Relaxed structures: In3GaN4

In In3GaN4, every In atom was replaced by Al or Sc. Each began in the structure of In3GaN4, and the atoms and the lattice relaxed within its symmetry.

In3GaN4 (P63mc), relaxed in PBE (VASP):
{"group": "P6_3mc", "cell": {"a": 6.978, "c": 5.656}, "sites": [["Ga", "2b", "1/3", "2/3", 0.9997], ["In", "6c", 0.1695, 0.339, 0.4982], ["N", "2b", "1/3", "2/3", 0.3474], ["N", "6c", 0.1769, 0.3537, 0.8861]]}

Al3GaN4 (P63mc), relaxed in PBE (VASP):
{"group": "P6_3mc", "cell": {"a": 6.297, "c": 5.084}, "sites": [["Al", "6c", 0.166, 0.3319, 0.4976], ["Ga", "2b", "1/3", "2/3", 0.9982], ["N", "2b", "1/3", "2/3", 0.3889], ["N", "6c", 0.1628, 0.3257, 0.8734]]}

Sc3GaN4 (P63mc), relaxed in PBE (VASP):
{"group": "P6_3mc", "cell": {"a": 7.306, "c": 4.522}, "sites": [["Ga", "2b", "1/3", "2/3", 0.9418], ["N", "2b", "1/3", "2/3", 0.4335], ["N", "6c", 0.172, 0.3439, 0.9366], ["Sc", "6c", 0.1707, 0.3414, 0.4383]]}

Sc3GaN4 (P63mc), held on the lattice of In3GaN4, relaxed in PBE (VASP):
{"group": "P6_3mc", "cell": {"a": 6.978, "c": 5.656}, "sites": [["Ga", "2b", "1/3", "2/3", 0.9998], ["N", "2b", "1/3", "2/3", 0.3626], ["N", "6c", 0.1716, 0.3431, 0.884], ["Sc", "6c", 0.1695, 0.339, 0.4952]]}
